Relaxed structures: GeSiN2O

One point defect at a time was put into GeSiN2O: Si vacancy; Ge vacancy; Si-on-Ge antisite. The perfect cell has 30 atoms. Its lattice was held, and the atoms relaxed.

GeSiN2O (Cm), relaxed in PBEsol (GPAW):
{"group": "Cm", "cell": {"a": 5.649, "b": 9.142, "c": 5.007, "beta": 90.51}, "sites": [["Ge", "4b", 0.3504, 0.3228, 0.7245], ["N", "4b", 0.1403, 0.1986, 0.8886], ["N", "4b", 0.3881, 0.2746, 0.3691], ["O", "2a", 0.1969, 0, 0.3095], ["O", "2a", 0.2308, 0.5, 0.7818], ["Si", "4b", 0.1573, 0.173, 0.2294]]}

A neutral Si vacancy in GeSiN2O (Cm), 30-atom cell, spin-polarized, relaxed in PBEsol (GPAW):
29
Lattice="-2.8471 -4.5709 -5.0197 -2.8471 4.5709 -5.0197 5.6267 0 -4.9816" pbc="T T T"
O 1.078 -0.003 -11.562
Si 0.831 -1.588 -11.167
Si 0.806 1.557 -11.144
N 0.759 -1.814 -9.458
N 0.743 1.819 -9.449
O -1.542 0 -8.904
Ge 1.947 -2.97 -8.653
Ge 1.962 2.958 -8.666
Ge -0.875 -1.625 -8.644
Ge -0.884 1.629 -8.593
N -3.506 -2.523 -6.873
N 2.135 -2.538 -6.846
N -0.668 -2.046 -6.848
N -0.704 1.838 -6.78
N 2.135 2.536 -6.842
N -3.642 2.629 -6.837
O 1.125 -0.028 -6.525
Si -1.973 -3.032 -6.192
Si 0.858 -1.602 -6.123
Si 0.895 1.561 -6.128
N -2.05 -2.762 -4.482
N 0.766 -1.848 -4.427
N 0.8 1.8 -4.431
N -1.95 2.965 -4.345
O -1.541 0.008 -3.981
O 4.068 -0.002 -3.851
Ge -0.866 1.629 -3.664
Ge -0.866 -1.605 -3.621
O 1.211 0.069 -1.799

A neutral Ge vacancy in GeSiN2O (Cm), 30-atom cell, spin-polarized, relaxed in PBEsol (GPAW):
29
Lattice="-2.8471 -4.5709 -5.0197 -2.8471 4.5709 -5.0197 5.6267 0 -4.9816" pbc="T T T"
O 1.025 -0.026 -11.572
Si 0.787 -1.613 -11.166
Si 0.835 1.573 -11.207
N 0.757 1.789 -9.489
N 0.64 -1.845 -9.438
O -1.624 -0.019 -8.96
Ge 1.92 -2.932 -8.66
Ge -0.898 1.587 -8.689
Ge -1.005 -1.647 -8.617
Ge 1.985 2.885 -8.648
N 2.145 -2.525 -6.87
N -0.686 -2.088 -6.865
N -0.695 2.016 -6.906
N -3.494 2.527 -6.905
N 2.108 2.484 -6.85
N -3.508 -2.559 -6.646
O 1.07 -0.028 -6.574
Si 0.846 -1.609 -6.174
Si 0.802 1.539 -6.171
Si -1.961 2.939 -6.173
Si -1.962 -3.016 -6.138
N -2.063 -2.578 -4.451
N 0.775 -1.831 -4.475
N 0.679 1.761 -4.45
N -1.973 2.754 -4.45
O 4.226 -0.029 -3.945
O -1.151 0.32 -3.845
Ge -0.825 -1.419 -3.64
O 1.197 -0.033 -1.394

A neutral Si-on-Ge antisite in GeSiN2O (Cm), 30-atom cell, relaxed in PBEsol (GPAW):
30
Lattice="-2.8471 -4.5709 -5.0197 -2.8471 4.5709 -5.0197 5.6267 0 -4.9816" pbc="T T T"
O 1.057 -0.01 -11.56
Si 0.839 -1.603 -11.184
Si 0.835 1.574 -11.162
N 0.726 -1.858 -9.479
N 0.751 1.808 -9.456
O -1.556 0.002 -8.943
Ge -0.907 -1.629 -8.659
Ge 1.939 -2.951 -8.631
Ge -0.886 1.621 -8.643
Ge 1.963 2.913 -8.621
N -3.49 -2.505 -6.963
N -0.667 -2.067 -6.88
N -0.673 2.064 -6.866
N -3.489 2.511 -6.862
N 2.157 -2.512 -6.85
N 2.142 2.502 -6.832
O 1.07 0.001 -6.532
Si -1.983 -2.97 -6.182
Si 0.851 -1.588 -6.158
Si 0.835 1.582 -6.134
Si -1.962 2.973 -6.131
N -2.078 -2.655 -4.484
N 0.767 -1.822 -4.453
N 0.686 1.842 -4.429
N -2.015 2.662 -4.427
O 4.177 -0.023 -3.922
O -1.398 0.095 -3.842
Ge -0.852 -1.586 -3.619
Si -0.847 1.632 -3.633
O 1.095 -0.002 -1.464
